Relaxed structures: SiO2

In SiO2, one Si atom in 16 was replaced by V or Ir. All runs used one cell of 48 atoms, in which the atoms and the lattice relaxed.

V substituting for Si in SiO2 (P42/mnm), 1 in 16, spin-polarized, relaxed in HSE06:
{"group": "Fmmm", "cell": {"a": 10.724, "b": 11.849, "c": 11.887}, "sites": [["O", "8i", 0, 0, 0.159], ["O", "8i", 0, 0, 0.3491], ["O", "16j", 0.25, 0.25, 0.0975], ["O", "16m", 0, 0.2484, 0.0964], ["O", "16n", 0.2498, 0, 0.1535], ["O", "16o", 0.1238, 0.0969, 0.5], ["O", "16o", 0.1343, 0.1, 0], ["O", "32p", 0.1248, 0.1532, 0.2507], ["Si", "4b", 0, 0, 0.5], ["Si", "8c", 0, 0.25, 0.25], ["Si", "8f", 0.25, 0.25, 0.25], ["Si", "8g", 0.2473, 0, 0.5], ["Si", "16n", 0.1255, 0, 0.2527], ["Si", "16o", 0.1258, 0.2493, 0.5], ["V", "4a", 0, 0, 0]]}

V substituting for Si in SiO2 (P42/mnm), 1 in 16, spin-polarized, relaxed in PBEsol:
{"group": "Fmmm", "cell": {"a": 10.789, "b": 11.889, "c": 11.926}, "sites": [["O", "8i", 0, 0, 0.1589], ["O", "8i", 0, 0, 0.3493], ["O", "16j", 0.25, 0.25, 0.0977], ["O", "16m", 0, 0.2485, 0.0965], ["O", "16n", 0.2497, 0, 0.1534], ["O", "16o", 0.1238, 0.097, 0.5], ["O", "16o", 0.1341, 0.1001, 0], ["O", "32p", 0.1248, 0.1531, 0.2507], ["Si", "4b", 0, 0, 0.5], ["Si", "8c", 0, 0.25, 0.25], ["Si", "8f", 0.25, 0.25, 0.25], ["Si", "8g", 0.2475, 0, 0.5], ["Si", "16n", 0.1255, 0, 0.2527], ["Si", "16o", 0.1257, 0.2493, 0.5], ["V", "4a", 0, 0, 0]]}

V substituting for Si in SiO2 (P42/mnm), 1 in 16, spin-polarized, relaxed in r2SCAN:
{"group": "Fmmm", "cell": {"a": 10.756, "b": 11.864, "c": 11.903}, "sites": [["O", "8i", 0, 0, 0.1592], ["O", "8i", 0, 0, 0.3493], ["O", "16j", 0.25, 0.25, 0.0977], ["O", "16m", 0, 0.2484, 0.0965], ["O", "16n", 0.2498, 0, 0.1534], ["O", "16o", 0.1238, 0.097, 0.5], ["O", "16o", 0.1347, 0.1003, 0], ["O", "32p", 0.1248, 0.1531, 0.2508], ["Si", "4b", 0, 0, 0.5], ["Si", "8c", 0, 0.25, 0.25], ["Si", "8f", 0.25, 0.25, 0.25], ["Si", "8g", 0.2474, 0, 0.5], ["Si", "16n", 0.1255, 0, 0.2527], ["Si", "16o", 0.1258, 0.2493, 0.5], ["V", "4a", 0, 0, 0]]}

V substituting for Si in SiO2 (P42/mnm), 1 in 16, spin-polarized, relaxed in r2SCAN+D3(BJ):
{"group": "Fmmm", "cell": {"a": 10.739, "b": 11.828, "c": 11.867}, "sites": [["O", "8i", 0, 0, 0.1591], ["O", "8i", 0, 0, 0.3495], ["O", "16j", 0.25, 0.25, 0.0978], ["O", "16m", 0, 0.2484, 0.0966], ["O", "16n", 0.2498, 0, 0.1533], ["O", "16o", 0.1238, 0.0971, 0.5], ["O", "16o", 0.1347, 0.1004, 0], ["O", "32p", 0.1248, 0.153, 0.2508], ["Si", "4b", 0, 0, 0.5], ["Si", "8c", 0, 0.25, 0.25], ["Si", "8f", 0.25, 0.25, 0.25], ["Si", "8g", 0.2474, 0, 0.5], ["Si", "16n", 0.1255, 0, 0.2527], ["Si", "16o", 0.1258, 0.2493, 0.5], ["V", "4a", 0, 0, 0]]}

Ir substituting for Si in SiO2 (P42/mnm), 1 in 16, spin-polarized, relaxed in HSE06:
{"group": "Fmmm", "cell": {"a": 10.783, "b": 11.868, "c": 11.903}, "sites": [["Ir", "4a", 0, 0, 0], ["O", "8i", 0, 0, 0.1614], ["O", "8i", 0, 0, 0.3492], ["O", "16j", 0.25, 0.25, 0.0978], ["O", "16m", 0, 0.2474, 0.0961], ["O", "16n", 0.25, 0, 0.3463], ["O", "16o", 0.1228, 0.0969, 0.5], ["O", "16o", 0.1401, 0.1019, 0], ["O", "32p", 0.1248, 0.1533, 0.2512], ["Si", "4b", 0, 0, 0.5], ["Si", "8c", 0, 0.25, 0.25], ["Si", "8f", 0.25, 0.25, 0.25], ["Si", "8g", 0.245, 0, 0.5], ["Si", "16n", 0.1262, 0, 0.2536], ["Si", "16o", 0.1261, 0.2494, 0.5]]}

Ir substituting for Si in SiO2 (P42/mnm), 1 in 16, spin-polarized, relaxed in PBEsol:
{"group": "Fmmm", "cell": {"a": 10.849, "b": 11.909, "c": 11.942}, "sites": [["Ir", "4a", 0, 0, 0], ["O", "8i", 0, 0, 0.1614], ["O", "8i", 0, 0, 0.3493], ["O", "16j", 0.25, 0.25, 0.0979], ["O", "16m", 0, 0.2475, 0.0963], ["O", "16n", 0.2499, 0, 0.1535], ["O", "16o", 0.1228, 0.097, 0.5], ["O", "16o", 0.1399, 0.1021, 0], ["O", "32p", 0.1248, 0.1532, 0.2511], ["Si", "4b", 0, 0, 0.5], ["Si", "8c", 0, 0.25, 0.25], ["Si", "8f", 0.25, 0.25, 0.25], ["Si", "8g", 0.2452, 0, 0.5], ["Si", "16n", 0.1262, 0, 0.2535], ["Si", "16o", 0.126, 0.2493, 0.5]]}

Ir substituting for Si in SiO2 (P42/mnm), 1 in 16, spin-polarized, relaxed in r2SCAN:
{"group": "Fmmm", "cell": {"a": 10.815, "b": 11.884, "c": 11.922}, "sites": [["Ir", "4a", 0, 0, 0], ["O", "8i", 0, 0, 0.1619], ["O", "8i", 0, 0, 0.3495], ["O", "16j", 0.25, 0.25, 0.098], ["O", "16m", 0, 0.2474, 0.0962], ["O", "16n", 0.2499, 0, 0.3464], ["O", "16o", 0.1228, 0.097, 0.5], ["O", "16o", 0.1405, 0.1022, 0], ["O", "32p", 0.1248, 0.1532, 0.2512], ["Si", "4b", 0, 0, 0.5], ["Si", "8c", 0, 0.25, 0.25], ["Si", "8f", 0.25, 0.25, 0.25], ["Si", "8g", 0.245, 0, 0.5], ["Si", "16n", 0.1262, 0, 0.2537], ["Si", "16o", 0.1261, 0.2493, 0.5]]}

Ir substituting for Si in SiO2 (P42/mnm), 1 in 16, spin-polarized, relaxed in r2SCAN+D3(BJ):
{"group": "Fmmm", "cell": {"a": 10.799, "b": 11.849, "c": 11.887}, "sites": [["Ir", "4a", 0, 0, 0], ["O", "8i", 0, 0, 0.1619], ["O", "8i", 0, 0, 0.3497], ["O", "16j", 0.25, 0.25, 0.0981], ["O", "16m", 0, 0.2473, 0.0964], ["O", "16n", 0.25, 0, 0.3465], ["O", "16o", 0.1228, 0.0972, 0.5], ["O", "16o", 0.1405, 0.1023, 0], ["O", "32p", 0.1248, 0.153, 0.2512], ["Si", "4b", 0, 0, 0.5], ["Si", "8c", 0, 0.25, 0.25], ["Si", "8f", 0.25, 0.25, 0.25], ["Si", "8g", 0.2451, 0, 0.5], ["Si", "16n", 0.1262, 0, 0.2537], ["Si", "16o", 0.1261, 0.2492, 0.5]]}
